Relaxed structures: NaInO2

In NaInO2, every In atom was replaced by Sc, Co or Mo. Each began in the structure of NaInO2, and the atoms and the lattice relaxed within its symmetry.

NaInO2 (R-3m), relaxed in LDA (GPAW):
{"group": "R-3m", "cell": {"a": 3.204, "c": 16.054}, "sites": [["In", "3a", 0, 0, 0], ["Na", "3b", 0, 0, 0.5], ["O", "6c", 0, 0, 0.2613]]}

NaInO2 (R-3m), relaxed in PBEsol+U (SIESTA):
{"group": "R-3m", "cell": {"a": 3.262, "c": 16.425}, "sites": [["In", "3a", 0, 0, 0], ["Na", "3b", 0, 0, 0.5], ["O", "6c", 0, 0, 0.2612]]}

NaScO2 (R-3m), relaxed in LDA (GPAW):
{"group": "R-3m", "cell": {"a": 3.109, "c": 15.921}, "sites": [["Na", "3b", 0, 0, 0.5], ["O", "6c", 0, 0, 0.265], ["Sc", "3a", 0, 0, 0]]}

NaCoO2 (R-3m), relaxed in LDA (GPAW):
{"group": "R-3m", "cell": {"a": 2.865, "c": 15.117}, "sites": [["Co", "3a", 0, 0, 0], ["Na", "3b", 0, 0, 0.5], ["O", "6c", 0, 0, 0.2704]]}

NaCoO2 (R-3m), relaxed in PBEsol+U (SIESTA):
{"group": "R-3m", "cell": {"a": 2.885, "c": 15.575}, "sites": [["Co", "3a", 0, 0, 0], ["Na", "3b", 0, 0, 0.5], ["O", "6c", 0, 0, 0.2699]]}

NaMoO2 (R-3m), relaxed in PBEsol (VASP):
{"group": "R-3m", "cell": {"a": 2.824, "c": 17.759}, "sites": [["Mo", "3a", 0, 0, 0], ["Na", "3b", 0, 0, 0.5], ["O", "6c", 0, 0, 0.2569]]}

NaMoO2 (R-3m), relaxed in LDA (GPAW):
{"group": "R-3m", "cell": {"a": 2.794, "c": 17.486}, "sites": [["Mo", "3a", 0, 0, 0], ["Na", "3b", 0, 0, 0.5], ["O", "6c", 0, 0, 0.2567]]}

NaCoO2 (R-3m), held on the lattice of NaInO2, relaxed in PBEsol (VASP):
{"group": "R-3m", "cell": {"a": 3.245, "c": 16.389}, "sites": [["Co", "3a", 0, 0, 0], ["Na", "3b", 0, 0, 0.5], ["O", "6c", 0, 0, 0.2793]]}

NaCoO2 (R-3m), held on the lattice of NaInO2, relaxed in LDA (GPAW):
{"group": "R-3m", "cell": {"a": 3.204, "c": 16.053}, "sites": [["Co", "3a", 0, 0, 0], ["Na", "3b", 0, 0, 0.5], ["O", "6c", 0, 0, 0.2791]]}
